CoPdNi (Imm2)

The starting structure is that of Ni (Fm-3m), with 1/3 of the Ni replaced by Co and 1/3 of the Ni replaced by Pd in one ordered arrangement.

The geometry is from PBEsol (VASP, 450 eV cutoff) under symmetry constraints. Values from the machine-learned potential MACE-MPA-0 and r2SCAN (VASP) follow a separate relaxation.

Computing times, on virtual CPUs of a shared AMD EPYC server
Method | k-points | One run
PBEsol (VASP) | 16×16×16 | not given
r2SCAN (VASP) | 16×16×16 | not given
MACE-MPA-0 | n/a | under 1 s on 1 CPU
PBEsol+DMFT (w2dynamics) | 16×16×16 | 34 min on 8 CPUs
One run is the wall time to compute the 3-atom cell from scratch, at fixed geometry with those k-points, plus any analysis of its bands, orbitals and charges, which differs between methods. DMFT's k-points and times are for primitive cells, which can have fewer atoms, and one run covers its bands and all the iterations of its loop.

The anisotropy is the energy with the spins across an axis, as a mean over such directions, less that with them along it. Here that axis is the orthorhombic axis of 7.80 Å. It is the spin-orbit part alone, with no dipolar or shape energy, for a perfectly ordered crystal at 0 K, from the magnetic force theorem on a finer k-mesh than the one listed (in the first method, 25×25×25). In tests on 17 metals, PBEsol gave the measured sign for 16, but came within a factor of two for only 10. Bulk CoPdNi was computed with parallel spins. At its relaxed geometry under PBEsol, one antiparallel start ends about 75 meV per magnetic atom higher, and no other order was tried.

The crystal is orthorhombic (Imm2). Its primitive cell in extended XYZ format, in Å:
3
Lattice="-2.5897 0 0 0 -3.5383 0 1.2948 1.7691 3.8997" pbc="T T T"
Co 0 0 2.662
Ni -1.295 -1.769 3.835
Pd -1.295 -1.769 1.302

Formation energy (eV/atom): PBEsol gives 0.044, MACE-MPA-0 gives 0.055, r2SCAN gives 0.030
Spin moment per atom (μB): PBEsol gives 0.93, r2SCAN gives 1.01
Volume per atom (Å³): PBEsol gives 11.91, MACE-MPA-0 gives 12.64, r2SCAN gives 12.26
Magnetocrystalline anisotropy (positive for an easy axis), in meV/atom: PBEsol gives −0.003

It has no band gap in PBEsol, and the states at the Fermi level are mainly Co d and Ni d. Dynamical mean-field theory (PBEsol+DMFT in w2dynamics; U = 7.3 eV and J = 0.88 eV on Co d; U = 8.5 eV and J = 0.93 eV on Ni d; U = 5.1 eV and J = 0.7 eV on Pd d) describes the paramagnet at 600 K. Such results depend on U and J. The paramagnet is a metal whose quasiparticles are damped, so its mass enhancement is rough. It has a mass enhancement of 4.3 and unscreened d moments of up to 1.6 μB.

At 0 K, MACE-MPA-0 finds no imaginary vibration in a supercell of 48 atoms. In PBEsol it is unstable against its elements.